Relaxed structures: In3AlN4

One point defect at a time was put into In3AlN4: N vacancy (site 2 of 4); N vacancy (site 3 of 4); In vacancy (site 2 of 3). The perfect cell has 32 atoms. Its lattice was held, and the atoms relaxed.

In3AlN4 (Pmn21), relaxed in r2SCAN:
{"group": "Pmn2_1", "cell": {"a": 3.418, "b": 12.08, "c": 5.479}, "sites": [["Al", "2a", 0, 0.9618, 0.5087], ["In", "2a", 0, 0.2811, 0.0006], ["In", "2a", 0, 0.4548, 0.499], ["In", "2a", 0, 0.8091, 0.0009], ["N", "2a", 0, 0.2848, 0.6082], ["N", "2a", 0, 0.4515, 0.1081], ["N", "2a", 0, 0.8134, 0.6064], ["N", "2a", 0, 0.978, 0.148]]}

In3AlN4 (Pmn21), relaxed in PBEsol:
{"group": "Pmn2_1", "cell": {"a": 3.414, "b": 12.036, "c": 5.481}, "sites": [["Al", "2a", 0, 0.9621, 0.5081], ["In", "2a", 0, 0.2813, 0.0003], ["In", "2a", 0, 0.4549, 0.4987], ["In", "2a", 0, 0.8088, 0.0005], ["N", "2a", 0, 0.2849, 0.6091], ["N", "2a", 0, 0.4517, 0.1088], ["N", "2a", 0, 0.8129, 0.6072], ["N", "2a", 0, 0.9779, 0.1473]]}

In3AlN4 (Pmn21), relaxed in r2SCAN+D4:
{"group": "Pmn2_1", "cell": {"a": 3.409, "b": 12.055, "c": 5.46}, "sites": [["Al", "2a", 0, 0.9619, 0.5088], ["In", "2a", 0, 0.2812, 0.0008], ["In", "2a", 0, 0.4547, 0.4993], ["In", "2a", 0, 0.8093, 0.0011], ["N", "2a", 0, 0.2847, 0.608], ["N", "2a", 0, 0.4515, 0.1078], ["N", "2a", 0, 0.8135, 0.6062], ["N", "2a", 0, 0.9781, 0.1481]]}

A neutral N vacancy (site 2 of 4) in In3AlN4 (Pmn21), 32-atom cell, relaxed in r2SCAN (doubtful: the result may have an error that comes from the set-up or the analysis):
31
Lattice="-3.4182 0 -5.4793 3.4182 0 -5.4793 0 -12.0798 0" pbc="T T T"
In 0 -8.682 -10.957
In 0 -2.353 -10.87
N 0 -8.653 -8.807
In -1.61 -3.361 -8.271
In 1.61 -3.361 -8.271
In 0 -6.576 -8.241
Al 0 -0.312 -8.217
N 0 -0.28 -6.287
N 0 -6.634 -6.099
N -1.709 -3.428 -6.113
N 1.709 -3.428 -6.113
N -1.712 -9.849 -6.047
N 1.712 -9.849 -6.047
Al -1.729 -11.638 -5.518
Al 1.729 -11.638 -5.518
In 0 -8.683 -5.489
In -1.704 -5.497 -5.497
In 1.704 -5.497 -5.497
In 0 -2.335 -5.466
N -1.727 -11.848 -3.531
N 1.727 -11.848 -3.531
N -1.711 -5.436 -3.355
N 1.711 -5.436 -3.355
N 0 -8.63 -3.34
N 0 -2.278 -3.311
Al 0 -0.497 -2.752
In -1.695 -9.749 -2.731
In 1.695 -9.749 -2.731
In 0 -6.556 -2.744
N 0 -0.301 -0.782
N 0 -6.63 -0.603

A neutral N vacancy (site 2 of 4) in In3AlN4 (Pmn21), 32-atom cell, relaxed in PBEsol (doubtful: the result may have an error that comes from the set-up or the analysis):
31
Lattice="-3.4139 0 -5.4808 3.4139 0 -5.4808 0 -12.036 0" pbc="T T T"
In 0 -8.65 -10.96
In 0 -2.348 -10.87
N 0 -8.621 -8.816
In -1.605 -3.346 -8.273
In 1.605 -3.346 -8.273
In 0 -6.552 -8.243
Al 0 -0.321 -8.218
N 0 -0.28 -6.283
N -1.709 -9.808 -6.054
N 1.709 -9.808 -6.054
N 0 -6.608 -6.105
N -1.706 -3.416 -6.119
N 1.706 -3.416 -6.119
Al -1.725 -11.6 -5.515
Al 1.725 -11.6 -5.515
In 0 -8.651 -5.488
In -1.701 -5.478 -5.498
In 1.701 -5.478 -5.498
In 0 -2.329 -5.464
N -1.722 -11.806 -3.529
N 1.722 -11.806 -3.529
N -1.71 -5.416 -3.36
N 1.71 -5.416 -3.36
N 0 -8.597 -3.344
N 0 -2.276 -3.315
In -1.693 -9.713 -2.73
In 1.693 -9.713 -2.73
In 0 -6.529 -2.744
Al 0 -0.491 -2.749
N 0 -0.303 -0.776
N 0 -6.604 -0.608

A neutral N vacancy (site 2 of 4) in In3AlN4 (Pmn21), 32-atom cell, relaxed in r2SCAN+D4 (doubtful: the result may have an error that comes from the set-up or the analysis):
31
Lattice="-3.4087 0 -5.4604 3.4087 0 -5.4604 0 -12.0546 0" pbc="T T T"
In 0 -2.345 -10.825
N 0 -8.636 -8.776
In 0 -6.564 -8.215
In -1.603 -3.35 -8.243
In 1.603 -3.35 -8.243
Al 0 -0.32 -8.193
N 0 -0.281 -6.267
N 0 -6.62 -6.077
N -1.706 -3.42 -6.09
N 1.706 -3.42 -6.09
N -1.706 -9.83 -6.027
N 1.706 -9.83 -6.027
Al -1.723 -11.616 -5.5
Al 1.723 -11.616 -5.5
In 0 -8.664 -5.471
In -1.699 -5.483 -5.48
In 1.699 -5.483 -5.48
In 0 -2.329 -5.445
N -1.721 -11.826 -3.52
N 1.721 -11.826 -3.52
N 0 -8.611 -3.327
N -1.707 -5.422 -3.341
N 1.707 -5.422 -3.341
N 0 -2.274 -3.297
In -1.69 -9.733 -2.724
In 1.69 -9.733 -2.724
In 0 -6.542 -2.736
Al 0 -0.495 -2.742
N 0 -0.3 -0.779
N 0 -6.617 -0.599
In 0 -8.664 -0.001

A neutral N vacancy (site 3 of 4) in In3AlN4 (Pmn21), 32-atom cell, relaxed in r2SCAN:
31
Lattice="-3.4182 0 -5.4793 3.4182 0 -5.4793 0 -12.0798 0" pbc="T T T"
N -0.003 -8.636 -8.82
N 0.009 -2.278 -8.784
Al 0.001 -0.465 -8.266
In -0.016 -6.582 -8.23
In -1.709 -3.397 -8.173
In 1.709 -3.404 -8.127
N 0 -0.274 -6.293
N -1.709 -9.838 -6.065
N 1.709 -9.829 -6.066
N -0.007 -6.604 -6.083
N -1.709 -3.405 -6.028
Al -1.709 -11.635 -5.525
Al 1.709 -11.628 -5.531
In -0.001 -8.68 -5.493
In -1.709 -5.474 -5.453
In 1.709 -5.438 -5.542
In 0.093 -2.339 -5.493
In 3.326 -2.339 -5.493
N 1.709 -11.829 -3.555
N -1.709 -11.823 -3.55
N 1.709 -5.424 -3.393
N 0.003 -8.636 -3.341
N -1.709 -5.442 -3.306
N -0.009 -2.278 -3.305
In -1.709 -9.772 -2.751
In 0.016 -6.582 -2.751
Al -0.001 -0.465 -2.787
In 1.709 -9.78 -2.749
N 0 -0.274 -0.814
N 0.007 -6.604 -0.604
In 0.001 -8.68 -0.013

A neutral N vacancy (site 3 of 4) in In3AlN4 (Pmn21), 32-atom cell, relaxed in PBEsol:
31
Lattice="-3.4139 0 -5.4808 3.4139 0 -5.4808 0 -12.036 0" pbc="T T T"
N -0.003 -8.603 -8.827
N 0.008 -2.277 -8.795
Al 0.001 -0.46 -8.267
In -0.015 -6.555 -8.228
In -1.707 -3.388 -8.177
In 1.707 -3.388 -8.124
N 0.001 -0.278 -6.292
N -1.707 -9.796 -6.071
N 1.707 -9.787 -6.072
N -0.006 -6.575 -6.086
N -1.707 -3.397 -6.037
Al -1.707 -11.598 -5.524
Al 1.707 -11.591 -5.53
In -0.001 -8.646 -5.492
In 1.707 -5.414 -5.539
In 0.092 -2.339 -5.497
In 3.322 -2.339 -5.497
In -1.707 -5.456 -5.449
N 1.707 -11.785 -3.553
N -1.707 -11.779 -3.548
N 1.707 -5.408 -3.397
N 0.003 -8.603 -3.346
N -1.707 -5.421 -3.305
N -0.008 -2.277 -3.315
Al -0.001 -0.46 -2.787
In -1.707 -9.733 -2.75
In 1.707 -9.74 -2.748
In 0.015 -6.555 -2.747
N -0.001 -0.278 -0.811
N 0.006 -6.575 -0.606
In 0.001 -8.646 -0.011

A neutral N vacancy (site 3 of 4) in In3AlN4 (Pmn21), 32-atom cell, relaxed in r2SCAN+D4:
31
Lattice="-3.4087 0 -5.4604 3.4087 0 -5.4604 0 -12.0546 0" pbc="T T T"
N -0.003 -8.619 -8.789
N 0.01 -2.274 -8.751
In -0.017 -6.569 -8.205
Al 0.001 -0.464 -8.237
In -1.704 -3.391 -8.145
In 1.704 -3.398 -8.089
N 0 -0.273 -6.271
N -0.008 -6.59 -6.062
N -1.704 -9.818 -6.043
N 1.704 -9.809 -6.045
N -1.704 -3.397 -6.005
Al -1.704 -11.612 -5.506
Al 1.704 -11.605 -5.512
In -0.001 -8.661 -5.476
In 1.704 -5.422 -5.53
In 0.094 -2.333 -5.473
In 3.315 -2.333 -5.473
In -1.704 -5.46 -5.434
N -1.704 -11.8 -3.538
N 1.704 -11.807 -3.543
N 1.704 -5.411 -3.385
N 0.003 -8.619 -3.329
N -1.704 -5.43 -3.291
N -0.01 -2.274 -3.291
Al -0.001 -0.464 -2.777
In -1.704 -9.754 -2.743
In 1.704 -9.762 -2.741
In 0.017 -6.569 -2.745
N 0 -0.273 -0.811
N 0.008 -6.59 -0.601
In 0.001 -8.661 -0.016

A neutral In vacancy (site 2 of 3) in In3AlN4 (Pmn21), 32-atom cell, spin-polarized, relaxed in r2SCAN:
31
Lattice="-3.4182 0 -5.4793 3.4182 0 -5.4793 0 -12.0798 0" pbc="T T T"
In 0 -8.677 -10.955
N 0 -8.638 -8.809
N 0 -2.273 -8.551
Al 0 -0.435 -8.259
In 0 -6.574 -8.209
N 0 -0.225 -6.278
N -1.723 -9.836 -6.064
N 1.723 -9.836 -6.064
N 0 -6.671 -6.072
N -1.614 -3.496 -6.103
N 1.614 -3.496 -6.103
Al -1.692 -11.624 -5.513
Al 1.692 -11.624 -5.513
In 0 -8.705 -5.485
In -1.701 -5.512 -5.478
In 1.701 -5.512 -5.478
In 0 -2.271 -5.503
N -1.72 -11.813 -3.563
N 1.72 -11.813 -3.563
N 0 -8.656 -3.337
N -1.702 -5.468 -3.34
N 1.702 -5.468 -3.34
N 0 -2.232 -3.341
In -1.668 -3.402 -2.756
In 1.668 -3.402 -2.756
Al 0 -0.451 -2.831
In -1.712 -9.772 -2.744
In 1.712 -9.772 -2.744
In 0 -6.597 -2.739
N 0 -0.081 -0.89
N 0 -6.633 -0.597

A neutral In vacancy (site 2 of 3) in In3AlN4 (Pmn21), 32-atom cell, spin-polarized, relaxed in PBEsol:
31
Lattice="-3.4139 0 -5.4808 3.4139 0 -5.4808 0 -12.036 0" pbc="T T T"
In 0 -8.651 -10.957
N 0 -8.606 -8.816
N 0 -2.271 -8.566
Al 0 -0.435 -8.269
In -1.704 -9.745 -8.225
In 1.704 -9.745 -8.225
In 0 -6.554 -8.206
N 0 -0.224 -6.285
N -1.716 -9.789 -6.07
N 1.716 -9.789 -6.07
N 0 -6.643 -6.073
N -1.606 -3.49 -6.109
N 1.606 -3.49 -6.109
Al -1.713 -11.597 -5.526
Al 1.713 -11.597 -5.526
In 0 -8.675 -5.475
In -1.7 -5.488 -5.472
In 1.7 -5.488 -5.472
In 0 -2.258 -5.505
N -1.72 -11.77 -3.566
N 1.72 -11.77 -3.566
N 0 -8.622 -3.335
N -1.7 -5.448 -3.338
N 1.7 -5.448 -3.338
N 0 -2.229 -3.348
In -1.671 -3.38 -2.752
In 1.671 -3.38 -2.752
Al 0 -0.438 -2.808
In 0 -6.573 -2.732
N 0 -0.075 -0.894
N 0 -6.607 -0.594

A neutral In vacancy (site 2 of 3) in In3AlN4 (Pmn21), 32-atom cell, spin-polarized, relaxed in r2SCAN+D4:
31
Lattice="-3.4087 0 -5.4604 3.4087 0 -5.4604 0 -12.0546 0" pbc="T T T"
In 0 -8.659 -10.917
N 0 -8.62 -8.775
N 0 -2.269 -8.528
In 0 -6.562 -8.181
Al 0 -0.434 -8.234
N 0 -0.224 -6.26
N -1.617 -3.482 -6.078
N 1.617 -3.482 -6.078
N -1.719 -9.817 -6.041
N 1.719 -9.817 -6.041
N 0 -6.654 -6.048
Al -1.688 -11.603 -5.495
Al 1.688 -11.603 -5.495
In 0 -8.686 -5.468
In -1.698 -5.496 -5.46
In 1.698 -5.496 -5.46
In 0 -2.263 -5.485
N -1.715 -11.791 -3.551
N 1.715 -11.791 -3.551
N 0 -8.639 -3.325
N -1.697 -5.455 -3.326
N 1.697 -5.455 -3.326
N 0 -2.226 -3.331
Al 0 -0.45 -2.819
In -1.707 -9.755 -2.736
In 1.707 -9.755 -2.736
In 0 -6.586 -2.732
In -1.662 -3.394 -2.748
In 1.662 -3.394 -2.748
N 0 -0.086 -0.884
N 0 -6.62 -0.593
